Relaxed structures: PtCrO2

A uniaxial stress strained PtCrO2 along [001]. Positive strain is tensile. Indices refer to the conventional cell of the ordered crystal (C2/m). The atoms and the rest of the lattice relaxed, so that the only stress is the imposed one.

PtCrO2 (C2/m), -3% uniaxial strain along [001], spin-polarized, relaxed in PBE (VASP):
{"group": "C2/m", "cell": {"a": 4.988, "b": 2.992, "c": 6.163, "beta": 102.58}, "sites": [["Cr", "2d", 0, 0.5, 0.5], ["O", "4i", 0.1136, 0, 0.332], ["Pt", "2a", 0, 0, 0]]}

PtCrO2 (C2/m), -1.5% uniaxial strain along [001], spin-polarized, relaxed in PBE (VASP):
{"group": "C2/m", "cell": {"a": 4.97, "b": 2.977, "c": 6.258, "beta": 103.51}, "sites": [["Cr", "2d", 0, 0.5, 0.5], ["O", "4i", 0.1098, 0, 0.3307], ["Pt", "2a", 0, 0, 0]]}

PtCrO2 (C2/m), +1.5% uniaxial strain along [001], spin-polarized, relaxed in PBE (VASP):
{"group": "C2/m", "cell": {"a": 4.943, "b": 2.946, "c": 6.446, "beta": 105.18}, "sites": [["Cr", "2d", 0, 0.5, 0.5], ["O", "4i", 0.1033, 0, 0.3283], ["Pt", "2a", 0, 0, 0]]}

PtCrO2 (C2/m), +3% uniaxial strain along [001], spin-polarized, relaxed in PBE (VASP):
{"group": "C2/m", "cell": {"a": 4.934, "b": 2.93, "c": 6.541, "beta": 105.9}, "sites": [["Cr", "2d", 0, 0.5, 0.5], ["O", "4i", 0.1007, 0, 0.3274], ["Pt", "2a", 0, 0, 0]]}

PtCrO2 (C2/m), +3% uniaxial strain along [001], other dimensions held, spin-polarized, relaxed in PBE (VASP):
{"group": "C2/m", "cell": {"a": 4.964, "b": 2.961, "c": 6.545, "beta": 104.81}, "sites": [["Cr", "2d", 0, 0.5, 0.5], ["O", "4i", 0.1039, 0, 0.3282], ["Pt", "2a", 0, 0, 0]]}
